Relaxed structures: WMo2O8

Biaxial strain was applied to WMo2O8 in the (001) plane. Positive strain is tensile. Indices refer to the conventional cell of the ordered crystal (C2/m). On the hexagonal axes of the simpler crystal in which Mo and W aren't told apart, (001) is of the type {0001}. The atoms and the rest of the lattice relaxed, so that the only stress is the imposed one.

WMo2O8 (P-3m1), relaxed in rev-vdW-DF2 (VASP):
{"group": "P-3m1", "cell": {"a": 5.681, "c": 6.127}, "sites": [["Mo", "2d", "1/3", "2/3", 0.2044], ["O", "2d", "1/3", "2/3", 0.9229], ["O", "6i", 0.1622, 0.3244, 0.3193], ["W", "1b", 0, 0, 0.5]]}

WMo2O8 (P-3m1), +1% biaxial strain in the (001) plane, relaxed in rev-vdW-DF2 (VASP):
{"group": "C2/m", "cell": {"a": 9.945, "b": 5.733, "c": 6.001, "beta": 90.07}, "sites": [["Mo", "4i", 0.1671, 0, 0.2946], ["O", "4i", 0.162, 0.5, 0.8179], ["O", "4i", 0.1671, 0, 0.5816], ["O", "8j", 0.0814, 0.2564, 0.1818], ["W", "2b", 0, 0.5, 0]]}

WMo2O8 (P-3m1), +1% biaxial strain in the (001) plane, relaxed in r2SCAN+rVV10 (VASP):
{"group": "C2/m", "cell": {"a": 9.893, "b": 5.708, "c": 5.834, "beta": 90.02}, "sites": [["Mo", "4i", 0.1668, 0, 0.3006], ["O", "4i", 0.162, 0.5, 0.8137], ["O", "4i", 0.1668, 0, 0.5945], ["O", "8j", 0.0811, 0.2568, 0.1862], ["W", "2b", 0, 0.5, 0]]}

WMo2O8 (P-3m1), +2% biaxial strain in the (001) plane, relaxed in rev-vdW-DF2 (VASP):
{"group": "C2/m", "cell": {"a": 10.043, "b": 5.79, "c": 5.853, "beta": 90.06}, "sites": [["Mo", "4i", 0.167, 0, 0.2945], ["O", "4i", 0.1622, 0.5, 0.8163], ["O", "4i", 0.1672, 0, 0.5884], ["O", "8j", 0.0813, 0.2562, 0.1838], ["W", "2b", 0, 0.5, 0]]}

WMo2O8 (P-3m1), +2% biaxial strain in the (001) plane, relaxed in r2SCAN+rVV10 (VASP):
{"group": "C2/m", "cell": {"a": 9.991, "b": 5.764, "c": 5.646, "beta": 90.03}, "sites": [["Mo", "4i", 0.1667, 0, 0.3022], ["O", "4i", 0.1624, 0.5, 0.8112], ["O", "4i", 0.1673, 0, 0.6055], ["O", "8j", 0.0809, 0.2568, 0.1901], ["W", "2b", 0, 0.5, 0]]}

WMo2O8 (P-3m1), +3% biaxial strain in the (001) plane, relaxed in rev-vdW-DF2 (VASP):
{"group": "C2/m", "cell": {"a": 10.142, "b": 5.847, "c": 5.675, "beta": 90.03}, "sites": [["Mo", "4i", 0.1669, 0, 0.2957], ["O", "4i", 0.1626, 0.5, 0.8137], ["O", "4i", 0.1672, 0, 0.5984], ["O", "8j", 0.0812, 0.256, 0.187], ["W", "2b", 0, 0.5, 0]]}

WMo2O8 (P-3m1), +3% biaxial strain in the (001) plane, relaxed in r2SCAN+rVV10 (VASP):
{"group": "C2/m", "cell": {"a": 10.089, "b": 5.821, "c": 5.366, "beta": 90.01}, "sites": [["Mo", "4i", 0.1667, 0, 0.3079], ["O", "4i", 0.1622, 0.5, 0.8038], ["O", "4i", 0.1671, 0, 0.6267], ["O", "8j", 0.081, 0.2568, 0.1969], ["W", "2b", 0, 0.5, 0]]}

WMo2O8 (P-3m1), +3% biaxial strain in the (001) plane, other dimensions held, relaxed in rev-vdW-DF2 (VASP):
{"group": "C2/m", "cell": {"a": 10.142, "b": 5.847, "c": 6.127, "beta": 90.09}, "sites": [["Mo", "4i", 0.1671, 0, 0.2785], ["O", "4i", 0.1626, 0.5, 0.826], ["O", "4i", 0.1672, 0, 0.5586], ["O", "8j", 0.0817, 0.2555, 0.1738], ["W", "2b", 0, 0.5, 0]]}

WMo2O8 (P-3m1), +3% biaxial strain in the (001) plane, other dimensions held, relaxed in r2SCAN+rVV10 (VASP):
{"group": "C2/m", "cell": {"a": 10.089, "b": 5.821, "c": 5.984, "beta": 90.05}, "sites": [["Mo", "4i", 0.1669, 0, 0.2835], ["O", "4i", 0.1626, 0.5, 0.8226], ["O", "4i", 0.167, 0, 0.5691], ["O", "8j", 0.0816, 0.2558, 0.1772], ["W", "2b", 0, 0.5, 0]]}
